Relaxed structures: HfZrO4

One point defect at a time was put into HfZrO4: Zr vacancy; Hf-on-Zr antisite. The perfect cell has 24 atoms. Its lattice was held, and the atoms relaxed.

HfZrO4 (Pc), relaxed in PBEsol (VASP):
{"group": "Pc", "cell": {"a": 5.027, "b": 5.23, "c": 5.048, "beta": 90.37}, "sites": [["Hf", "2a", 0.7302, 0.2831, 0.2418], ["O", "2a", 0.0703, 0.1189, 0.376], ["O", "2a", 0.4635, 0.4832, 0.4912], ["O", "2a", 0.5424, 0.0161, 0.9892], ["O", "2a", 0.9284, 0.3846, 0.8852], ["Zr", "2a", 0.2652, 0.2186, 0.7426]]}

A neutral Zr vacancy in HfZrO4 (Pc), 24-atom cell, spin-polarized, relaxed in PBEsol (VASP):
23
Lattice="-5.0108 0 5.0313 5.0435 0 5.0638 -5.0271 5.23 -0.0162" pbc="T T T"
Hf -3.615 3.72 1.236
Zr -1.329 1.149 1.34
O -5.48 4.493 1.807
O -2.287 2.655 2.522
O -2.887 5.147 2.562
O -0.468 0.726 3.577
Hf 1.468 1.532 3.666
Zr -6.382 4.066 3.797
Zr -1.355 4.14 3.808
Hf -3.604 1.506 3.928
O -4.633 3.31 4.437
O 0.356 3.123 4.496
O -2.293 2.708 5.003
O -7.77 5.113 4.975
O 2.267 0.071 5.05
O -7.293 2.54 5.069
Hf -3.531 3.803 6.259
O -4.503 2.021 6.733
O -5.383 4.259 6.976
O 0.571 1.993 7.144
O 2.196 0.113 7.57
O -2.374 2.82 7.648
O -0.311 0.607 9.542

A neutral Hf-on-Zr antisite in HfZrO4 (Pc), 24-atom cell, relaxed in PBEsol (VASP):
24
Lattice="-5.0108 0 5.0313 5.0435 0 5.0638 -5.0271 5.23 -0.0162" pbc="T T T"
Zr -1.331 1.142 1.219
Hf -3.675 3.747 1.206
O -5.367 4.618 1.894
O 2.318 0.095 2.471
O -2.332 2.705 2.469
Hf -3.663 1.48 3.728
Hf 1.367 1.476 3.748
Zr -6.348 4.084 3.729
Zr -1.319 4.086 3.737
O -0.338 0.626 4.441
O -4.65 3.218 4.455
O 0.381 3.227 4.461
O -7.342 2.523 4.976
O -2.306 2.515 4.999
O -7.728 5.149 4.975
O -2.707 5.139 4.983
Hf -1.32 1.135 6.26
Hf -3.65 3.747 6.258
O -5.36 4.621 6.922
O -4.653 2.019 6.984
O 0.364 2.012 6.986
O 2.325 0.082 7.526
O -2.297 2.695 7.51
O -0.318 0.618 9.477
